Relaxed structures: Ge4SSe3

Superlattices of Ge4SSe3 and Sn4SSe3 were built with (001) interfaces. Each has n planes of Ge and then n of Sn, and n was varied. Indices refer to the conventional cell of the ordered crystal (Pm). Each stands free: its atoms and lattice relaxed, so the two kinds of layer share one in-plane lattice. The two pure crystals are given unstrained, in the same structure.

Sn2Ge2SSe3 (Pm), 4 + 4 superlattice, relaxed in rev-vdW-DF2 (VASP):
{"group": "Pm", "cell": {"a": 4.416, "b": 3.997, "c": 22.571, "beta": 90.19}, "sites": [["Ge", "1a", 0.6103, 0, 0.3028], ["Ge", "1a", 0.8904, 0, 0.0695], ["Ge", "1b", 0.1283, 0.5, 0.9446], ["Ge", "1b", 0.3547, 0.5, 0.1871], ["S", "1a", 0.0036, 0, 0.1746], ["S", "1a", 0.9809, 0, 0.6773], ["Se", "1a", 0.5145, 0, 0.9359], ["Se", "1a", 0.5215, 0, 0.4162], ["Se", "1b", 0.0324, 0.5, 0.8303], ["Se", "1b", 0.4777, 0.5, 0.5712], ["Se", "1b", 0.5016, 0.5, 0.0761], ["Se", "1b", 0.9955, 0.5, 0.3122], ["Sn", "1a", 0.5997, 0, 0.8147], ["Sn", "1a", 0.9181, 0, 0.5606], ["Sn", "1b", 0.0897, 0.5, 0.4339], ["Sn", "1b", 0.381, 0.5, 0.6931]]}
